Crystal record: Sr2Pd4As3Sb (P-4m2)

This crystal was built from Ba2Cu4As3Sb (P-4m2) by replacing Cu by Pd, then replacing Ba by Sr.

How was it computed?
r2SCAN: meta-GGA DFT (our DFT code), gave the structure
HSE06: hybrid DFT (our DFT code), at the r2SCAN geometry
PBEsol: plane-wave DFT (our DFT code), relaxed for itself
PET-OMat-S: machine-learned potential, relaxed for itself

Computing times, on virtual CPUs of a shared AMD EPYC server
Method | k-points | One run
r2SCAN (our DFT code) | 8×8×3 | 83 s on 1 CPU
r2SCAN (VASP) | 8×8×3 | not given
PBEsol (our DFT code) | 8×8×3 | 44 s on 1 CPU
r2SCAN+SOC (our DFT code) | 8×8×3 | 1.7 min on 2 CPUs
HSE06 (our DFT code) | 8×8×3 | 54 s on 8 CPUs
HSE12s (our DFT code) | 8×8×3 | 69 s on 8 CPUs
PET-OMat-S | n/a | under 1 s on 1 CPU
One run is the wall time to compute the 10-atom cell from scratch, at fixed geometry with those k-points, plus any analysis of its bands, orbitals and charges, which differs between methods.

HSE06 tends to make a metal's bands too wide and its moments too large, so a GGA is often nearer to measurement. The density of states is a broadened average over interpolated bands, and can be 20% or more from the value at the Fermi level itself.

What does the calculation predict?
Property | r2SCAN | HSE06 | PBEsol | PET-OMat-S
Formation energy (eV/atom) | −0.815 | n/a | −0.776 | −0.748
Volume per atom (Å³) | 20.83 | n/a | 20.25 | 21.29
Density of states at E_F (states/eV per atom) | 0.49 | 0.41 | 0.51 | n/a
Highest phonon at Γ (cm⁻¹) | n/a | n/a | 217 | 197

It has no band gap in r2SCAN, and the states at the Fermi level are mainly As p and Pd d. It has none in HSE06 or HSE12s either.

What is known of its stability?
At 0 K, PBEsol finds no imaginary vibration at the zone centre, though PET-OMat-S finds a vibration that is very soft or unstable.

Where are the atoms?
{"space_group": "P-4m2 (No. 115)", "abc_angstrom": [4.48, 4.48, 10.374], "angles": [90, 90, 90], "sites": [["Pd", "1a", 0, 0, 0], ["Pd", "1b", 0.5, 0.5, 0], ["Pd", "2g", 0.5, 0, 0.3646], ["As", "1d", 0, 0, 0.5], ["As", "2g", 0.5, 0, 0.1246], ["Sb", "1c", 0.5, 0.5, 0.5], ["Sr", "2g", 0, 0.5, 0.239]]}